Crystal record: CaPbSn2O6 (Amm2)

This crystal was modelled from SrPbSn2O6 (Amm2; itself made from PbZrO3 by substitution) by replacing Sr by Ca.

GPAW relaxed the cell in PBE, with GPAW's PBE PAW data sets, plane waves to 800 eV, Gaussian smearing of 0.02 eV. That geometry also served for the hybrid PBE0 (VASP). A copy was also relaxed with the machine-learned potential MACE-MPA-0.

Computing times, on virtual CPUs of a shared server
Method | k-points | One run
PBE (GPAW) | 3×6×6 | 3.6 min on 2 CPUs
LAK (VASP) | 3×6×6 | not given
PBE0 (VASP) | 2×3×3 | not given
MACE-MPA-0 | n/a | under 1 s on 1 CPU
One run is the wall time to compute the 10-atom cell from scratch, at fixed geometry with those k-points, plus any analysis of its bands, orbitals and charges, which differs between methods.

A machine-learned potential finds that this structure, once disturbed, distorts and gains at least 76 meV per atom. The PBE0 k-mesh misses a band edge, which was reached by a step of 0.22 eV along the PBE bands. Spin-orbit coupling is left out of the properties listed below, though the crystal holds Pb.

The crystal is orthorhombic (Amm2). Its primitive cell in POSCAR format:
CaPbSn2O6
1.0
8.1758 0 0
0 2.8939 2.9439
0 -2.8939 2.9439
O Ca Sn Pb
6 1 2 1
Direct
0.2412 0.0248 0.563
0.2412 0.563 0.0248
0 0.546 0.546
0.7588 0.0248 0.563
0.7588 0.563 0.0248
0.5 0.553 0.553
0 0.95 0.95
0.2474 0.5148 0.5148
0.7526 0.5148 0.5148
0.5 0.9599 0.9599

At 0 K, MACE-MPA-0 finds it unstable, with imaginary vibration at the zone centre (down to 61i cm⁻¹).

Property | Method and value
Band gap (eV) | PBE gives 1.13, PBE0 gives 3.35
Formation energy (eV/atom) | PBE gives −1.724, MACE-MPA-0 gives −1.901
Volume per atom (Å³) | PBE gives 13.93, MACE-MPA-0 gives 14.00
Harmonic-mean electron mass (m_e) | PBE gives 0.251

In PBE the gap is indirect; the valence edge is mainly O p; the conduction edge is mainly Sn s. In VASP, PBE gives a band gap of 0.99 eV.